Relaxed structures: Rb2SnClI5

In Rb2SnClI5 at 2 GPa, every Sn atom was replaced by Ge, Zr or Hf. Each began in the structure of Rb2SnClI5, and the atoms and the lattice relaxed at 2 GPa within its symmetry.

Rb2SnClI5 (I4mm), at 2 GPa, relaxed in PBE (VASP):
{"group": "I4mm", "cell": {"a": 8.016, "c": 10.758}, "sites": [["Cl", "2a", 0, 0, 0.2378], ["I", "2a", 0, 0, 0.7413], ["I", "8c", 0.2474, 0.2474, 0.5025], ["Rb", "4b", 0, 0.5, 0.252], ["Sn", "2a", 0, 0, 0.0069]]}

Rb2GeClI5 (I4mm), at 2 GPa, relaxed in PBE (VASP):
{"group": "I4mm", "cell": {"a": 7.863, "c": 10.624}, "sites": [["Cl", "2a", 0, 0, 0.2268], ["Ge", "2a", 0, 0, 0.0069], ["I", "2a", 0, 0, 0.746], ["I", "8c", 0.2472, 0.2472, 0.0038], ["Rb", "4b", 0, 0.5, 0.2525]]}

Rb2ZrClI5 (I4mm), at 2 GPa, relaxed in PBE (VASP):
{"group": "I4mm", "cell": {"a": 8.013, "c": 10.689}, "sites": [["Cl", "2a", 0, 0, 0.238], ["I", "2a", 0, 0, 0.7452], ["I", "8c", 0.248, 0.248, 0.5006], ["Rb", "4b", 0, 0.5, 0.2518], ["Zr", "2a", 0, 0, 0.0107]]}

Rb2HfClI5 (I4mm), at 2 GPa, relaxed in PBE (VASP):
{"group": "I4mm", "cell": {"a": 8.001, "c": 10.683}, "sites": [["Cl", "2a", 0, 0, 0.2353], ["Hf", "2a", 0, 0, 0.0102], ["I", "2a", 0, 0, 0.7462], ["I", "8c", 0.2493, 0.2493, 0.5011], ["Rb", "4b", 0, 0.5, 0.252]]}
